Crystal record: TaNb2AsSb2 (Imm2)

This crystal was built from TaNb2AsP2 (Imm2; itself made from NbP by substitution) by replacing P by Sb.

Our DFT code relaxed the cell in r2SCAN, with our DFT code's soft PAW datasets, plane waves to 500 eV, Gaussian smearing of 0.02 eV. A copy was also relaxed with the hybrid HSE06 (our DFT code) and PBEsol (our DFT code).

Computing times, on virtual CPUs of a shared AMD EPYC server
Method | k-points | One run
r2SCAN (our DFT code) | 7×7×7 | 2.2 min on 2 CPUs
r2SCAN (VASP) | 7×7×7 | not given
PBEsol (our DFT code) | 7×7×7 | 2.2 min on 1 CPU
HSE06 (our DFT code) | 4×4×4 | 87 s on 4 CPUs
r2SCAN0 (our DFT code) | 4×4×4 | 1.9 min on 6 CPUs
One run is the wall time to compute the 12-atom cell from scratch, at fixed geometry with those k-points, plus any analysis of its bands, orbitals and charges, which differs between methods. Semilocal runs correct the energies, forces and stresses of HSE06 (our DFT code) and r2SCAN0 (our DFT code) for a coarse k-mesh, and a single run's time leaves them out.

data_TaNb2AsSb2
_symmetry_space_group_name_H-M 'Imm2'
_symmetry_Int_Tables_number 44
_cell_length_a 3.61
_cell_length_b 3.611
_cell_length_c 36.955
_cell_angle_alpha 90
_cell_angle_beta 90
_cell_angle_gamma 90
loop_
_atom_site_label
_atom_site_fract_x
_atom_site_fract_y
_atom_site_fract_z
Sb1 0 0 0.6893
Sb2 0 0.5 0.276
Sb3 0 0 0.3627
Sb4 0.5 0 0.4493
As1 0 0 0.0307
As2 0.5 0 0.1077
Nb1 0 0.5 0.0832
Nb2 0 0 0.8335
Nb3 0.5 0 0.2466
Nb4 0 0 0.5073
Ta1 0 0 0.159
Ta2 0 0.5 0.42

Property | Method and value
Formation energy (eV/atom) | r2SCAN gives −0.307, HSE06 gives −0.381, PBEsol gives −0.295
Volume per atom (Å³) | r2SCAN gives 20.07, HSE06 gives 19.69, PBEsol gives 19.58
Bulk modulus (GPa) | PBEsol gives 152
Shear modulus (GPa) | PBEsol gives 66
Debye temperature from elasticity (K) | PBEsol gives 323
Highest TO phonon at Γ (cm⁻¹) | r2SCAN gives 246, PBEsol gives 253

It has no band gap in r2SCAN. It has none in HSE06 either.

At 0 K, r2SCAN finds no imaginary vibration at the zone centre.